Relaxed structures: Ti3VWC5

One point defect at a time was put into Ti3VWC5: C vacancy (site 1 of 5); Ti vacancy (site 3 of 3); V vacancy. The perfect cell has 40 atoms. Its lattice was held, and the atoms relaxed.

Ti3VWC5 (R3m), relaxed in r2SCAN:
{"group": "R3m", "cell": {"a": 3.037, "c": 37.264}, "sites": [["C", "3a", 0, 0, 0.0009], ["C", "3a", 0, 0, 0.1992], ["C", "3a", 0, 0, 0.4017], ["C", "3a", 0, 0, 0.6], ["C", "3a", 0, 0, 0.798], ["Ti", "3a", 0, 0, 0.3007], ["Ti", "3a", 0, 0, 0.701], ["Ti", "3a", 0, 0, 0.9003], ["V", "3a", 0, 0, 0.0995], ["W", "3a", 0, 0, 0.4986]]}

Ti3VWC5 (R3m), relaxed in PBEsol:
{"group": "R3m", "cell": {"a": 3.016, "c": 37.006}, "sites": [["C", "3a", 0, 0, 0.2023], ["C", "3a", 0, 0, 0.3999], ["C", "3a", 0, 0, 0.5984], ["C", "3a", 0, 0, 0.8006], ["C", "3a", 0, 0, 0.9991], ["Ti", "3a", 0, 0, 0.0996], ["Ti", "3a", 0, 0, 0.299], ["Ti", "3a", 0, 0, 0.6992], ["V", "3a", 0, 0, 0.9006], ["W", "3a", 0, 0, 0.5013]]}

A neutral C vacancy (site 1 of 5) in Ti3VWC5 (R3m), 40-atom cell, relaxed in r2SCAN:
{"group": "R3m", "cell": {"a": 6.074, "c": 37.264}, "sites": [["C", "3a", 0, 0, 0.0018], ["C", "3a", 0, 0, 0.1988], ["C", "3a", 0, 0, 0.6], ["C", "3a", 0, 0, 0.7983], ["C", "9b", 0.0002, 0.5001, 0.1986], ["C", "9b", 0.0005, 0.5002, 0.5998], ["C", "9b", 0.0018, 0.5009, 0.0013], ["C", "9b", 0.1677, 0.3353, 0.7349], ["C", "9b", 0.168, 0.336, 0.1301], ["Ti", "3a", 0, 0, 0.3015], ["Ti", "3a", 0, 0, 0.7017], ["Ti", "3a", 0, 0, 0.9002], ["Ti", "9b", 0.0018, 0.5009, 0.3005], ["Ti", "9b", 0.0093, 0.5047, 0.7], ["Ti", "9b", 0.167, 0.3341, 0.2343], ["V", "3a", 0, 0, 0.0975], ["V", "9b", 0.1768, 0.3536, 0.436], ["W", "3a", 0, 0, 0.4979], ["W", "9b", 0.1705, 0.341, 0.8314]]}

A neutral C vacancy (site 1 of 5) in Ti3VWC5 (R3m), 40-atom cell, relaxed in PBEsol:
{"group": "R3m", "cell": {"a": 6.033, "c": 37.006}, "sites": [["C", "3a", 0, 0, 0.301], ["C", "3a", 0, 0, 0.4983], ["C", "3a", 0, 0, 0.7018], ["C", "3a", 0, 0, 0.8999], ["C", "9b", 0.0016, 0.5008, 0.0986], ["C", "9b", 0.0019, 0.501, 0.7035], ["C", "9b", 0.1669, 0.3337, 0.6344], ["C", "9b", 0.1669, 0.3337, 0.2334], ["C", "9b", 0.1675, 0.335, 0.832], ["Ti", "3a", 0, 0, 0.1986], ["Ti", "3a", 0, 0, 0.5997], ["Ti", "3a", 0, 0, 0.7984], ["Ti", "9b", 0.001, 0.5005, 0.599], ["Ti", "9b", 0.1675, 0.3349, 0.5328], ["Ti", "9b", 0.1712, 0.3425, 0.1333], ["V", "3a", 0, 0, 0.4023], ["V", "9b", 0.0205, 0.5103, 0.3977], ["W", "3a", 0, 0, 0.0023], ["W", "9b", 0.0058, 0.5029, 0.0018]]}

A neutral Ti vacancy (site 3 of 3) in Ti3VWC5 (R3m), 40-atom cell, relaxed in r2SCAN:
{"group": "R3m", "cell": {"a": 6.074, "c": 37.264}, "sites": [["C", "3a", 0, 0, 0.0014], ["C", "3a", 0, 0, 0.1977], ["C", "3a", 0, 0, 0.4014], ["C", "3a", 0, 0, 0.6006], ["C", "3a", 0, 0, 0.7958], ["C", "9b", 0.0008, 0.5004, 0.1997], ["C", "9b", 0.0088, 0.5044, 0], ["C", "9b", 0.1668, 0.3337, 0.1321], ["C", "9b", 0.1669, 0.3339, 0.9329], ["C", "9b", 0.1702, 0.3404, 0.7366], ["Ti", "3a", 0, 0, 0.3001], ["Ti", "3a", 0, 0, 0.9011], ["Ti", "9b", 0.0045, 0.5023, 0.3021], ["Ti", "9b", 0.1669, 0.3337, 0.2337], ["Ti", "9b", 0.1691, 0.3381, 0.0338], ["V", "3a", 0, 0, 0.0997], ["V", "9b", 0.1758, 0.3516, 0.4319], ["W", "3a", 0, 0, 0.4983], ["W", "9b", 0.0182, 0.5091, 0.4982]]}

A neutral Ti vacancy (site 3 of 3) in Ti3VWC5 (R3m), 40-atom cell, relaxed in PBEsol:
{"group": "R3m", "cell": {"a": 6.033, "c": 37.006}, "sites": [["C", "3a", 0, 0, 0.204], ["C", "3a", 0, 0, 0.3994], ["C", "3a", 0, 0, 0.5984], ["C", "3a", 0, 0, 0.8021], ["C", "3a", 0, 0, 0.9986], ["C", "9b", 0.0001, 0.5001, 0.2017], ["C", "9b", 0.0008, 0.5004, 0.4001], ["C", "9b", 0.0047, 0.5024, 0.5973], ["C", "9b", 0.167, 0.3339, 0.1335], ["C", "9b", 0.1701, 0.3401, 0.333], ["Ti", "3a", 0, 0, 0.0991], ["Ti", "3a", 0, 0, 0.6998], ["Ti", "9b", 0.0007, 0.5004, 0.0995], ["Ti", "9b", 0.0041, 0.5021, 0.2994], ["Ti", "9b", 0.1684, 0.3369, 0.0313], ["V", "3a", 0, 0, 0.9007], ["V", "9b", 0.0167, 0.5083, 0.9014], ["W", "3a", 0, 0, 0.5015], ["W", "9b", 0.1744, 0.3487, 0.8351]]}

A neutral V vacancy in Ti3VWC5 (R3m), 40-atom cell, relaxed in r2SCAN:
{"group": "R3m", "cell": {"a": 6.074, "c": 37.264}, "sites": [["C", "3a", 0, 0, 0.0014], ["C", "3a", 0, 0, 0.1987], ["C", "3a", 0, 0, 0.402], ["C", "3a", 0, 0, 0.5998], ["C", "3a", 0, 0, 0.798], ["C", "9b", 0.001, 0.5005, 0.001], ["C", "9b", 0.0132, 0.5066, 0.4018], ["C", "9b", 0.1667, 0.3335, 0.9333], ["C", "9b", 0.1668, 0.3335, 0.5322], ["C", "9b", 0.1681, 0.3362, 0.1318], ["Ti", "3a", 0, 0, 0.3011], ["Ti", "3a", 0, 0, 0.7001], ["Ti", "3a", 0, 0, 0.899], ["Ti", "9b", 0.003, 0.5015, 0.7025], ["Ti", "9b", 0.1667, 0.3335, 0.2338], ["Ti", "9b", 0.1674, 0.3347, 0.6343], ["V", "9b", 0.1699, 0.3397, 0.4325], ["W", "3a", 0, 0, 0.5006], ["W", "9b", 0.1708, 0.3416, 0.83]]}

A neutral V vacancy in Ti3VWC5 (R3m), 40-atom cell, relaxed in PBEsol:
{"group": "R3m", "cell": {"a": 6.033, "c": 37.006}, "sites": [["C", "3a", 0, 0, 0.2022], ["C", "3a", 0, 0, 0.4001], ["C", "3a", 0, 0, 0.5981], ["C", "3a", 0, 0, 0.8011], ["C", "3a", 0, 0, 0.9986], ["C", "9b", 0.0001, 0.5, 0.801], ["C", "9b", 0.0007, 0.5004, 0.2022], ["C", "9b", 0.1667, 0.3334, 0.7333], ["C", "9b", 0.1672, 0.3343, 0.3322], ["C", "9b", 0.1724, 0.3447, 0.9313], ["Ti", "3a", 0, 0, 0.1008], ["Ti", "3a", 0, 0, 0.2998], ["Ti", "3a", 0, 0, 0.6989], ["Ti", "9b", 0.0004, 0.5002, 0.0996], ["Ti", "9b", 0.0012, 0.5006, 0.699], ["Ti", "9b", 0.168, 0.3361, 0.6309], ["V", "9b", 0.0048, 0.5024, 0.9007], ["W", "3a", 0, 0, 0.5], ["W", "9b", 0.007, 0.5035, 0.5031]]}
